Relaxed structures: In2Cu

A uniaxial stress strained In2Cu along [001]. Positive strain is tensile. The atoms and the rest of the lattice relaxed, so that the only stress is the imposed one.

In2Cu (Fm-3m), -0.8% uniaxial strain along [001], relaxed in PBEsol (VASP):
{"group": "I4/mmm", "cell": {"a": 4.436, "c": 6.211}, "sites": [["Cu", "2b", 0, 0, 0.5], ["In", "4d", 0, 0.5, 0.25]]}

In2Cu (Fm-3m), +0.8% uniaxial strain along [001], relaxed in PBEsol (VASP):
{"group": "I4/mmm", "cell": {"a": 4.419, "c": 6.311}, "sites": [["Cu", "2b", 0, 0, 0.5], ["In", "4d", 0, 0.5, 0.25]]}

In2Cu (Fm-3m), +1.6% uniaxial strain along [001], relaxed in PBEsol (VASP):
{"group": "I4/mmm", "cell": {"a": 4.409, "c": 6.361}, "sites": [["Cu", "2b", 0, 0, 0.5], ["In", "4d", 0, 0.5, 0.25]]}

In2Cu (Fm-3m), +1.6% uniaxial strain along [001], other dimensions held, relaxed in PBEsol (VASP):
{"group": "I4/mmm", "cell": {"a": 4.427, "c": 6.361}, "sites": [["Cu", "2b", 0, 0, 0.5], ["In", "4d", 0, 0.5, 0.25]]}
